Computed properties of Be2Zn3CdSe4Te2 (P1)

This crystal was modelled from MgZn2Se2Te (Cm; itself made from ZnSe by substitution) by replacing 25% of the Zn by Cd in an ordered pattern, then replacing Mg by Be.

The geometry is from r2SCAN (500 eV cutoff). Single-point runs followed with the hybrid HSE06. Values from PBEsol follow a separate relaxation.

Computing times, on virtual CPUs of a shared AMD EPYC server
Method | k-points | One run
r2SCAN | 4×4×4 | 2.1 min on 1 CPU
PBEsol | 4×4×4 | 92 s on 1 CPU
HSE06 | 3×3×2 | 49 s on 2 CPUs
One run is the wall time to compute the 12-atom cell from scratch, at fixed geometry with those k-points, plus any analysis of its bands, orbitals and charges, which differs between methods.

Spin-orbit coupling is left out of the properties listed below, though the crystal holds Te.

The crystal is triclinic (P1). Its primitive cell in extended XYZ format, in Å:
12
Lattice="6.75 -2.021 -0.031 4.2706 2.0186 5.1499 -2.4772 -4.0373 5.1801" pbc="T T T"
Be -2.345 -4.049 5.185
Be 4.365 -2.006 5.139
Cd 4.764 -4.036 8.486
Zn 0.481 -2.026 3.32
Zn 3.631 0.009 1.84
Zn 7.941 -2.029 7.003
Se 4.715 0.008 4.031
Se 4.858 -4.049 4.025
Se 1.186 -0.099 1.949
Se 5.458 -1.923 7.08
Te 1.925 -2.027 5.547
Te 8.772 0.009 5.629

At 0 K, r2SCAN finds no imaginary vibration at the zone centre.

Property | Method and value
Band gap (eV) | r2SCAN gives 1.99, HSE06 gives 2.42, PBEsol gives 1.44
Formation energy (eV/atom) | r2SCAN gives −0.706, PBEsol gives −0.550
Volume per atom (Å³) | r2SCAN gives 23.48, PBEsol gives 22.95
Mean static permittivity | r2SCAN gives 9.7, PBEsol gives 10.4
Bulk modulus (GPa) | PBEsol gives 60
Harmonic-mean electron mass (m_e) | r2SCAN gives 0.157, PBEsol gives 0.130

In r2SCAN the gap is direct; the valence edge is mainly Te p and Se p. The hybrid DD-RSH-CAM+SOC in a DFT program has no result, as it needs a permittivity, and no sound one was reached.